Relaxed structures: SnPtS4

In SnPtS4, every Pt atom was replaced by Nb or Ta. Each began in the structure of SnPtS4, and the atoms and the lattice relaxed within its symmetry.

SnNbS4 (P3m1), relaxed in r2SCAN+D3(BJ) (VASP):
{"group": "P3m1", "cell": {"a": 3.521, "c": 11.89}, "sites": [["Nb", "1c", "2/3", "1/3", 0.1262], ["S", "1a", 0, 0, 0.0035], ["S", "1a", 0, 0, 0.4969], ["S", "1b", "1/3", "2/3", 0.2488], ["S", "1c", "2/3", "1/3", 0.7507], ["Sn", "1b", "1/3", "2/3", 0.6239]]}

SnTaS4 (P3m1), relaxed in PBE+D3(BJ) (VASP):
{"group": "P3m1", "cell": {"a": 3.501, "c": 11.718}, "sites": [["S", "1a", 0, 0, 0.0009], ["S", "1a", 0, 0, 0.4929], ["S", "1b", "1/3", "2/3", 0.2512], ["S", "1c", "2/3", "1/3", 0.7548], ["Sn", "1b", "1/3", "2/3", 0.624], ["Ta", "1c", "2/3", "1/3", 0.1261]]}

SnNbS4 (P3m1), held on the lattice of SnPtS4, relaxed in r2SCAN+D3(BJ) (VASP):
{"group": "P3m1", "cell": {"a": 3.594, "c": 11.277}, "sites": [["Nb", "1c", "2/3", "1/3", 0.1265], ["S", "1a", 0, 0, 0.0008], ["S", "1a", 0, 0, 0.4927], ["S", "1b", "1/3", "2/3", 0.2522], ["S", "1c", "2/3", "1/3", 0.7541], ["Sn", "1b", "1/3", "2/3", 0.6236]]}

SnNbS4 (P3m1), held on the lattice of SnPtS4, relaxed in PBE+D3(BJ) (VASP):
{"group": "P3m1", "cell": {"a": 3.607, "c": 10.915}, "sites": [["Nb", "1c", "2/3", "1/3", 0.1267], ["S", "1a", 0, 0, 0.4871], ["S", "1a", 0, 0, 0.9973], ["S", "1b", "1/3", "2/3", 0.2562], ["S", "1c", "2/3", "1/3", 0.7592], ["Sn", "1b", "1/3", "2/3", 0.6235]]}
